Relaxed structures: CrSbS2

In CrSbS2, every Sb atom was replaced by P, As or Bi. Each began in the structure of CrSbS2, and the atoms and the lattice relaxed within its symmetry.

CrSbS2 (started in C2/m), spin-polarized, unstable to distortion according to a learned potential, relaxed in PBEsol (doubtful: it relaxed to a cell whose proportions differ from the given one's by over 8%):
{"group": "R-3m", "cell": {"a": 3.412, "c": 23.878}, "sites": [["Cr", "3b", 0, 0, 0.5], ["S", "6c", 0, 0, 0.1132], ["Sb", "3a", 0, 0, 0]]}

CrSbS2 (C2/m), spin-polarized, unstable to distortion according to a learned potential, relaxed in HSE06:
{"group": "C2/m", "cell": {"a": 6.013, "b": 3.473, "c": 8.242, "beta": 104.1}, "sites": [["Cr", "2b", 0, 0.5, 0], ["S", "4i", 0.1127, 0, 0.8385], ["Sb", "2c", 0, 0, 0.5]]}

CrSbS2 (C2/m), spin-polarized, unstable to distortion according to a learned potential, relaxed in HSE12s:
{"group": "C2/m", "cell": {"a": 6.023, "b": 3.478, "c": 8.24, "beta": 104.13}, "sites": [["Cr", "2b", 0, 0.5, 0], ["S", "4i", 0.1125, 0, 0.838], ["Sb", "2c", 0, 0, 0.5]]}

CrPS2 (started in C2/m), spin-polarized, unstable to distortion according to a learned potential, relaxed in PBEsol (doubtful: it relaxed to a cell whose proportions differ from the given one's by over 8%):
{"group": "R-3m", "cell": {"a": 3.288, "c": 22.172}, "sites": [["Cr", "3a", 0, 0, 0], ["P", "3b", 0, 0, 0.5], ["S", "6c", 0, 0, 0.3934]]}

CrPS2 (C2/m), spin-polarized, unstable to distortion according to a learned potential, relaxed in HSE06:
{"group": "C2/m", "cell": {"a": 5.841, "b": 3.372, "c": 14.996, "beta": 97.42}, "sites": [["Cr", "2a", 0, 0, 0], ["Cr", "2d", 0, 0.5, 0.5], ["P", "4i", 0.25, 0, 0.75], ["S", "4i", 0.1964, 0.5, 0.0898], ["S", "4i", 0.1964, 0, 0.5898]]}

CrPS2 (C2/m), spin-polarized, unstable to distortion according to a learned potential, relaxed in HSE12s:
{"group": "C2/m", "cell": {"a": 5.857, "b": 3.381, "c": 14.992, "beta": 97.47}, "sites": [["Cr", "2a", 0, 0, 0], ["Cr", "2d", 0, 0.5, 0.5], ["P", "4i", 0.25, 0, 0.75], ["S", "4i", 0.1965, 0.5, 0.0899], ["S", "4i", 0.1965, 0, 0.5899]]}

CrAsS2 (started in C2/m), spin-polarized, unstable to distortion according to a learned potential, relaxed in PBEsol (doubtful: it relaxed to a cell whose proportions differ from the given one's by over 8%):
{"group": "R-3m", "cell": {"a": 3.317, "c": 22.971}, "sites": [["As", "3a", 0, 0, 0], ["Cr", "3b", 0, 0, 0.5], ["S", "6c", 0, 0, 0.1092]]}

CrAsS2 (C2/m), spin-polarized, unstable to distortion according to a learned potential, relaxed in HSE06:
{"group": "C2/m", "cell": {"a": 5.882, "b": 3.395, "c": 7.911, "beta": 104.26}, "sites": [["As", "2d", 0, 0.5, 0.5], ["Cr", "2a", 0, 0, 0], ["S", "4i", 0.1096, 0.5, 0.8275]]}

CrAsS2 (C2/m), spin-polarized, unstable to distortion according to a learned potential, relaxed in HSE12s:
{"group": "C2/m", "cell": {"a": 5.897, "b": 3.403, "c": 7.906, "beta": 104.3}, "sites": [["As", "2d", 0, 0.5, 0.5], ["Cr", "2a", 0, 0, 0], ["S", "4i", 0.1096, 0.5, 0.8272]]}

CrBiS2 (started in C2/m), spin-polarized, relaxed in PBEsol (doubtful: it relaxed to a cell whose proportions differ from the given one's by over 8%):
{"group": "R-3m", "cell": {"a": 3.458, "c": 24.328}, "sites": [["Bi", "3a", 0, 0, 0], ["Cr", "3b", 0, 0, 0.5], ["S", "6c", 0, 0, 0.1149]]}

CrBiS2 (C2/m), spin-polarized, relaxed in HSE06:
{"group": "C2/m", "cell": {"a": 6.089, "b": 3.516, "c": 8.379, "beta": 103.96}, "sites": [["Bi", "2d", 0, 0.5, 0.5], ["Cr", "2a", 0, 0, 0], ["S", "4i", 0.1146, 0.5, 0.8432]]}

CrBiS2 (C2/m), spin-polarized, relaxed in HSE12s:
{"group": "C2/m", "cell": {"a": 6.096, "b": 3.52, "c": 8.376, "beta": 104.0}, "sites": [["Bi", "2d", 0, 0.5, 0.5], ["Cr", "2a", 0, 0, 0], ["S", "4i", 0.1144, 0.5, 0.8426]]}

CrAsS2 (C2/m), held on the lattice of CrSbS2, spin-polarized, relaxed in r2SCAN:
{"group": "C2/m", "cell": {"a": 6.024, "b": 3.478, "c": 8.257, "beta": 104.01}, "sites": [["As", "2d", 0, 0.5, 0.5], ["Cr", "2a", 0, 0, 0], ["S", "4i", 0.1108, 0.5, 0.832]]}

CrAsS2 (C2/m), held on the lattice of CrSbS2, spin-polarized, relaxed in PBEsol (doubtful: it relaxed to a cell whose proportions differ from the given one's by over 8%):
{"group": "C2/m", "cell": {"a": 5.91, "b": 3.412, "c": 8.199, "beta": 103.89}, "sites": [["As", "2d", 0, 0.5, 0.5], ["Cr", "2a", 0, 0, 0], ["S", "4i", 0.1111, 0.5, 0.8331]]}

CrAsS2 (C2/m), held on the lattice of CrSbS2, spin-polarized, relaxed in HSE06:
{"group": "C2/m", "cell": {"a": 6.011, "b": 3.472, "c": 8.24, "beta": 104.11}, "sites": [["As", "2c", 0, 0, 0.5], ["Cr", "2b", 0, 0.5, 0], ["S", "4i", 0.1103, 0, 0.8312]]}

CrAsS2 (C2/m), held on the lattice of CrSbS2, spin-polarized, relaxed in HSE12s:
{"group": "C2/m", "cell": {"a": 6.024, "b": 3.48, "c": 8.24, "beta": 104.14}, "sites": [["As", "2c", 0, 0, 0.5], ["Cr", "2b", 0, 0.5, 0], ["S", "4i", 0.1102, 0, 0.8308]]}
